Computed properties of ZrCuP (P-62m)

ZrCuP was derived from ZrCoP (P-62m; itself made from HfRuAs by substitution) by replacing Co by Cu.

The geometry is from PBE (GPAW, 650 eV cutoff) under symmetry constraints. Values from the machine-learned potential SevenNet-l3i5 follow a separate relaxation.

Computing times, on virtual CPUs of a shared server
Method | k-points | One run
PBE (GPAW) | 6×6×8 | 2.8 min on 2 CPUs
SevenNet-l3i5 | n/a | under 1 s on 1 CPU
One run is the wall time to compute the 9-atom cell from scratch, at fixed geometry with those k-points, plus any analysis of its bands, orbitals and charges, which differs between methods.

The density of states is a broadened average over interpolated bands, and can be 20% or more from the value at the Fermi level itself. The orbitals' densities at the program's own Fermi level add up to more than the PBE density of states. Two such values in three are over 10% too low, and some by half. The formation energy's elemental references include orthorhombic P.

The crystal is hexagonal, P-62m (No. 189), with a = 6.560 Å, c = 3.665 Å. Its sites are P 2c (1/3, 2/3, 0), 1b (0, 0, 1/2); Cu 3f (0, 0.2476, 0); Zr 3g (0, 0.6024, 1/2).

At 0 K, SevenNet-l3i5 finds no imaginary vibration in a supercell of 72 atoms.

Formation energy (eV/atom): PBE gives −0.796, SevenNet-l3i5 gives −0.846
Volume per atom (Å³): PBE gives 15.17, SevenNet-l3i5 gives 15.16
Bulk modulus (GPa): SevenNet-l3i5 gives 139
Density of states at E_F (states/eV per atom): PBE gives 0.42

It has no band gap in PBE, and the states at the Fermi level are mainly Zr d and Cu d.